Relaxed structures: V2Sn2S7Se

A uniaxial stress strained V2Sn2S7Se along [11-20]. Positive strain is tensile. The atoms and the rest of the lattice relaxed, so that the only stress is the imposed one.

V2Sn2S7Se (P3m1), -2% uniaxial strain along [11-20], spin-polarized, relaxed in PBE+D3(BJ):
{"group": "Cm", "cell": {"a": 6.078, "b": 3.426, "c": 22.846, "beta": 90.42}, "sites": [["S", "2a", 0.3286, 0, 0.1866], ["S", "2a", 0.3324, 0, 0.4247], ["S", "2a", 0.3329, 0, 0.9457], ["S", "2a", 0.333, 0, 0.689], ["S", "2a", 0.4981, 0.5, 0.3034], ["S", "2a", 0.4991, 0.5, 0.5603], ["S", "2a", 0.4996, 0.5, 0.8246], ["Se", "2a", 0.0011, 0, 0.0698], ["Sn", "2a", 0.1657, 0.5, 0.4925], ["Sn", "2a", 0.1663, 0.5, 0.7568], ["V", "2a", 0.1656, 0.5, 0.0013], ["V", "2a", 0.1775, 0.5, 0.2453]]}

V2Sn2S7Se (P3m1), -1% uniaxial strain along [11-20], spin-polarized, relaxed in PBE+D3(BJ):
{"group": "Cm", "cell": {"a": 6.07, "b": 3.461, "c": 22.684, "beta": 90.22}, "sites": [["S", "2a", 0, 0, 0.5597], ["S", "2a", 0.3325, 0, 0.1864], ["S", "2a", 0.3332, 0, 0.689], ["S", "2a", 0.3333, 0, 0.4237], ["S", "2a", 0.3335, 0, 0.9464], ["S", "2a", 0.5, 0.5, 0.3032], ["S", "2a", 0.5, 0.5, 0.8251], ["Se", "2a", 0.0007, 0, 0.0706], ["Sn", "2a", 0.1666, 0.5, 0.757], ["Sn", "2a", 0.1666, 0.5, 0.4916], ["V", "2a", 0.1664, 0.5, 0.002], ["V", "2a", 0.1671, 0.5, 0.2452]]}

V2Sn2S7Se (P3m1), +1% uniaxial strain along [11-20], spin-polarized, relaxed in PBE+D3(BJ):
{"group": "Cm", "cell": {"a": 6.041, "b": 3.531, "c": 22.506, "beta": 90.24}, "sites": [["S", "2a", 0.0001, 0, 0.8255], ["S", "2a", 0.1629, 0.5, 0.1861], ["S", "2a", 0.1659, 0.5, 0.4231], ["S", "2a", 0.1663, 0.5, 0.6892], ["S", "2a", 0.1671, 0.5, 0.9471], ["S", "2a", 0.4969, 0.5, 0.3027], ["S", "2a", 0.4997, 0.5, 0.5594], ["Se", "2a", 0.0009, 0, 0.071], ["Sn", "2a", 0.3328, 0, 0.4912], ["Sn", "2a", 0.3332, 0, 0.7573], ["V", "2a", 0.3337, 0, 0.0024], ["V", "2a", 0.3406, 0, 0.2451]]}

V2Sn2S7Se (P3m1), +2% uniaxial strain along [11-20], spin-polarized, relaxed in PBE+D3(BJ):
{"group": "Cm", "cell": {"a": 6.025, "b": 3.565, "c": 22.383, "beta": 90.41}, "sites": [["S", "2a", 0.164, 0.5, 0.1857], ["S", "2a", 0.1662, 0.5, 0.6893], ["S", "2a", 0.1663, 0.5, 0.4224], ["S", "2a", 0.1674, 0.5, 0.9477], ["S", "2a", 0.4977, 0.5, 0.3022], ["S", "2a", 0.4999, 0.5, 0.826], ["S", "2a", 0.5, 0.5, 0.5591], ["Se", "2a", 0.0011, 0, 0.0716], ["Sn", "2a", 0.333, 0, 0.7576], ["Sn", "2a", 0.3331, 0, 0.4907], ["V", "2a", 0.3335, 0, 0.0029], ["V", "2a", 0.3379, 0, 0.2449]]}

V2Sn2S7Se (P3m1), +2% uniaxial strain along [11-20], other dimensions held, spin-polarized, relaxed in PBE+D3(BJ):
{"group": "Cm", "cell": {"a": 6.054, "b": 3.565, "c": 22.618, "beta": 90.0}, "sites": [["S", "2a", 0.1632, 0.5, 0.8145], ["S", "2a", 0.1663, 0.5, 0.5775], ["S", "2a", 0.1683, 0.5, 0.3094], ["S", "2a", 0.1696, 0.5, 0.0508], ["S", "2a", 0.4946, 0.5, 0.6993], ["S", "2a", 0.4977, 0.5, 0.4423], ["S", "2a", 0.4997, 0.5, 0.1741], ["Se", "2a", 0.0007, 0, 0.9282], ["Sn", "2a", 0.3319, 0, 0.51], ["Sn", "2a", 0.334, 0, 0.2417], ["V", "2a", 0.3352, 0, 0.9962], ["V", "2a", 0.3389, 0, 0.7559]]}
